Crystal record: Pb2Zn3CdO6 (C2)

Pb2Zn3CdO6 was built from BaZn2O3 (Immm) by replacing 25% of the Zn by Cd in an ordered pattern, then replacing Ba by Pb.

The geometry is from HSE06 (our DFT code, 420 eV cutoff) under symmetry constraints. Single-point runs followed with G0W0@PBEsol (VASP).

Computing times, on virtual CPUs of a shared AMD EPYC server
Method | k-points | One run
HSE06 (our DFT code) | 4×4×4 | 82 s on 2 CPUs
r2SCAN (our DFT code) | 5×4×5 | 78 s on 1 CPU
r2SCAN+D3(BJ) (VASP) | 5×4×5 | not given
HISS+SOC (our DFT code) | 3×3×3 | 4 min on 4 CPUs
G0W0@PBEsol (VASP) | 2×2×2 | not given
evGW0@r2SCAN (VASP) | 2×2×2 | not given
One run is the wall time to compute the 12-atom cell from scratch, at fixed geometry with those k-points, plus any analysis of its bands, orbitals and charges, which differs between methods. Semilocal runs correct the energies, forces and stresses of HSE06 (our DFT code) and HISS+SOC (our DFT code) for a coarse k-mesh, and a single run's time leaves them out.

A machine-learned potential finds that this structure, once disturbed, distorts and gains at least 42 meV per atom. The G0W0@PBEsol gap is rough, as its basis and k-mesh aren't fully converged. Spin-orbit coupling is left out of the properties listed below, though the crystal holds Pb.

Method | Band gap (eV) | Formation energy (eV/atom) | Volume per atom (Å³)
HSE06 | 2.48 | −1.096 | 13.35
G0W0@PBEsol | 2.15 | n/a | n/a

In HSE06 the gap is indirect. The self-consistent evGW0@r2SCAN in the program VASP gives a band gap of 2.43 eV. All-electron PBEsol in the program FLEUR disagrees on the band gap, giving 1.41 eV. PBEsol in our DFT code disagrees on the band gap, giving 1.42 eV. TASK in the program GPAW has no result, as it didn't converge within the allowed steps.

At 0 K, HSE06 finds it unstable, with imaginary vibration at the zone centre (down to 183i cm⁻¹).

data_Pb2Zn3CdO6
_symmetry_space_group_name_H-M 'C2'
_symmetry_Int_Tables_number 5
_cell_length_a 5.481
_cell_length_b 10.961
_cell_length_c 5.486
_cell_angle_alpha 90
_cell_angle_beta 103.53
_cell_angle_gamma 90
loop_
_atom_site_label
_atom_site_fract_x
_atom_site_fract_y
_atom_site_fract_z
O1 0 0.0136 0.5
O2 0 0.497 0
O3 0.2452 0.1877 0.2329
O4 0.2376 0.2886 0.7561
Cd1 0 0.8183 0.5
Zn1 0 0.3141 0
Zn2 0 0.6858 0
Zn3 0 0.1915 0.5
Pb1 0 0.0172 0
Pb2 0 0.5099 0.5